Relaxed structures: ZrMo2O8

In ZrMo2O8, one Zr atom in 4 was replaced by Sc or Ta. All runs used one cell of 44 atoms, in which the atoms and the lattice relaxed.

Sc substituting for Zr in ZrMo2O8 (C2/c), 1 in 4, spin-polarized, relaxed in r2SCAN:
{"group": "C2", "cell": {"a": 13.123, "b": 7.904, "c": 11.492, "beta": 105.18}, "sites": [["Mo", "4c", 0.0028, 0.0979, 0.7871], ["Mo", "4c", 0.0042, 0.5945, 0.285], ["Mo", "4c", 0.2433, 0.1565, 0.9621], ["Mo", "4c", 0.2455, 0.6535, 0.4626], ["O", "4c", 0.0169, 0.5794, 0.8719], ["O", "4c", 0.0191, 0.0755, 0.3721], ["O", "4c", 0.0423, 0.9129, 0.1734], ["O", "4c", 0.0423, 0.409, 0.6778], ["O", "4c", 0.0848, 0.7597, 0.6789], ["O", "4c", 0.0879, 0.2592, 0.1824], ["O", "4c", 0.0932, 0.2091, 0.9401], ["O", "4c", 0.0941, 0.7086, 0.4407], ["O", "4c", 0.1552, 0.042, 0.8068], ["O", "4c", 0.1565, 0.5405, 0.3086], ["O", "4c", 0.1651, 0.988, 0.5711], ["O", "4c", 0.1681, 0.4911, 0.0721], ["O", "4c", 0.2075, 0.3376, 0.5753], ["O", "4c", 0.2093, 0.8402, 0.0772], ["O", "4c", 0.2313, 0.6736, 0.8784], ["O", "4c", 0.233, 0.1714, 0.3791], ["Sc", "2a", 0, 0.3952, 0], ["Zr", "2b", 0, 0.8937, 0.5], ["Zr", "4c", 0.2491, 0.8554, 0.7499]]}

Sc substituting for Zr in ZrMo2O8 (C2/c), 1 in 4, spin-polarized, relaxed in PBEsol:
{"group": "C2", "cell": {"a": 13.11, "b": 7.843, "c": 11.484, "beta": 105.55}, "sites": [["Mo", "4c", 0.0032, 0.0992, 0.7861], ["Mo", "4c", 0.0044, 0.5948, 0.2842], ["Mo", "4c", 0.2437, 0.1558, 0.9626], ["Mo", "4c", 0.2454, 0.6523, 0.4639], ["O", "4c", 0.0171, 0.5802, 0.8731], ["O", "4c", 0.0191, 0.0763, 0.3735], ["O", "4c", 0.0418, 0.9112, 0.1758], ["O", "4c", 0.0423, 0.4061, 0.6804], ["O", "4c", 0.0851, 0.7593, 0.6782], ["O", "4c", 0.0884, 0.2592, 0.1816], ["O", "4c", 0.0934, 0.2097, 0.9398], ["O", "4c", 0.0942, 0.7078, 0.4409], ["O", "4c", 0.1551, 0.0434, 0.8063], ["O", "4c", 0.1563, 0.5407, 0.3086], ["O", "4c", 0.1648, 0.988, 0.5717], ["O", "4c", 0.1678, 0.4912, 0.0729], ["O", "4c", 0.2073, 0.3395, 0.572], ["O", "4c", 0.2083, 0.8424, 0.0744], ["O", "4c", 0.2314, 0.6727, 0.8773], ["O", "4c", 0.2331, 0.1702, 0.3773], ["Sc", "2a", 0, 0.395, 0], ["Zr", "2b", 0, 0.8931, 0.5], ["Zr", "4c", 0.2491, 0.856, 0.7505]]}

Ta substituting for Zr in ZrMo2O8 (C2/c), 1 in 4, spin-polarized, relaxed in r2SCAN:
{"group": "C2", "cell": {"a": 13.079, "b": 7.847, "c": 11.468, "beta": 105.62}, "sites": [["Mo", "4c", 0.0031, 0.095, 0.7897], ["Mo", "4c", 0.005, 0.596, 0.2873], ["Mo", "4c", 0.2461, 0.6545, 0.4632], ["Mo", "4c", 0.247, 0.1532, 0.9651], ["O", "4c", 0.0158, 0.5614, 0.8783], ["O", "4c", 0.0201, 0.0796, 0.3694], ["O", "4c", 0.0412, 0.9069, 0.1722], ["O", "4c", 0.045, 0.4137, 0.6756], ["O", "4c", 0.0848, 0.7671, 0.6798], ["O", "4c", 0.0858, 0.2603, 0.1745], ["O", "4c", 0.0922, 0.2162, 0.9447], ["O", "4c", 0.0932, 0.7051, 0.442], ["O", "4c", 0.1555, 0.0432, 0.8133], ["O", "4c", 0.1576, 0.5438, 0.3067], ["O", "4c", 0.163, 0.4861, 0.0697], ["O", "4c", 0.1633, 0.991, 0.5709], ["O", "4c", 0.2062, 0.8396, 0.0712], ["O", "4c", 0.2093, 0.3422, 0.5743], ["O", "4c", 0.2294, 0.6685, 0.876], ["O", "4c", 0.2307, 0.1731, 0.3772], ["Ta", "2a", 0, 0.3998, 0], ["Zr", "2b", 0, 0.8946, 0.5], ["Zr", "4c", 0.2485, 0.8563, 0.7494]]}

Ta substituting for Zr in ZrMo2O8 (C2/c), 1 in 4, spin-polarized, relaxed in PBEsol:
{"group": "C2", "cell": {"a": 13.068, "b": 7.783, "c": 11.463, "beta": 106.14}, "sites": [["Mo", "4c", 0.004, 0.0944, 0.7885], ["Mo", "4c", 0.0044, 0.6007, 0.2841], ["Mo", "4c", 0.2462, 0.6546, 0.4639], ["Mo", "4c", 0.248, 0.1509, 0.9662], ["O", "4c", 0.0168, 0.5635, 0.8791], ["O", "4c", 0.0192, 0.0829, 0.3713], ["O", "4c", 0.0412, 0.9021, 0.1775], ["O", "4c", 0.0433, 0.415, 0.6778], ["O", "4c", 0.0846, 0.2608, 0.1725], ["O", "4c", 0.0848, 0.7675, 0.6784], ["O", "4c", 0.0928, 0.2127, 0.9449], ["O", "4c", 0.0936, 0.7078, 0.4409], ["O", "4c", 0.1561, 0.0421, 0.8131], ["O", "4c", 0.1564, 0.5452, 0.3063], ["O", "4c", 0.161, 0.4838, 0.0702], ["O", "4c", 0.1638, 0.9905, 0.5724], ["O", "4c", 0.2055, 0.8406, 0.0687], ["O", "4c", 0.2078, 0.3446, 0.5713], ["O", "4c", 0.2289, 0.6675, 0.8739], ["O", "4c", 0.23, 0.1723, 0.3755], ["Ta", "2a", 0, 0.3927, 0], ["Zr", "2b", 0, 0.8958, 0.5], ["Zr", "4c", 0.2498, 0.8562, 0.7499]]}
